CdMg3Se3Te (R3m)

This crystal was modelled from CdZn3Se3Te (R3m; itself made from CdZn3Se4 by substitution) by replacing Zn by Mg.

We optimised the atoms and lattice with plane-wave HSE06 in our DFT code, keeping the symmetry. For comparison we relaxed it with r2SCAN (our DFT code), the machine-learned potential SevenNet-l3i5 and revTPSS (VASP).

Computing times, on virtual CPUs of a shared Intel Xeon server
Method | k-points | One run
HSE06 (our DFT code) | 4×4×4 | 2.5 min on 2 CPUs
r2SCAN (our DFT code) | 4×4×4 | 72 s on 1 CPU
revTPSS (VASP) | 4×4×4 | not given
mTASK (VASP) | 4×4×4 | not given
SevenNet-l3i5 | n/a | under 1 s on 1 CPU
One run is the wall time to compute the 8-atom cell from scratch, at fixed geometry with those k-points, plus any analysis of its bands, orbitals and charges, which differs between methods.

Spin-orbit coupling is left out of the properties listed below, though the crystal holds Te.

The crystal is trigonal (R3m). Its primitive cell in POSCAR format:
CdMg3Se3Te
1.0
4.3316 2.5008 3.5285
-4.3316 2.5008 3.5285
0 -5.0017 3.5285
Mg Se Cd Te
3 3 1 1
Direct
0.4897 0.0125 0.4897
0.4897 0.4897 0.0125
0.0125 0.4897 0.4897
0.7462 0.2554 0.2554
0.2554 0.2554 0.7462
0.2554 0.7462 0.2554
0.0067 0.0067 0.0067
0.7444 0.7444 0.7444

Mg has 3 Se at 2.60 and 1 Te at 2.75 Å; Cd has 3 Se at 2.68 and 1 Te at 2.78 Å.

At 0 K, HSE06 finds no imaginary vibration at the zone centre.

Property | HSE06 | r2SCAN | SevenNet-l3i5 | revTPSS
Band gap (eV) | 2.54 | 2.20 | n/a | 1.84
Formation energy (eV/atom) | −1.156 | −1.186 | −0.998 | −1.021
Volume per atom (Å³) | 28.67 | 28.59 | 29.36 | 28.82
Bulk modulus (GPa) | n/a | n/a | 41 | n/a
Harmonic-mean electron mass (m_e) | n/a | 0.203 | n/a | n/a
Shear modulus (GPa) | n/a | n/a | 16 | n/a

In HSE06 the gap is direct. mTASK in the program VASP disagrees on the band gap, giving 3.64 eV.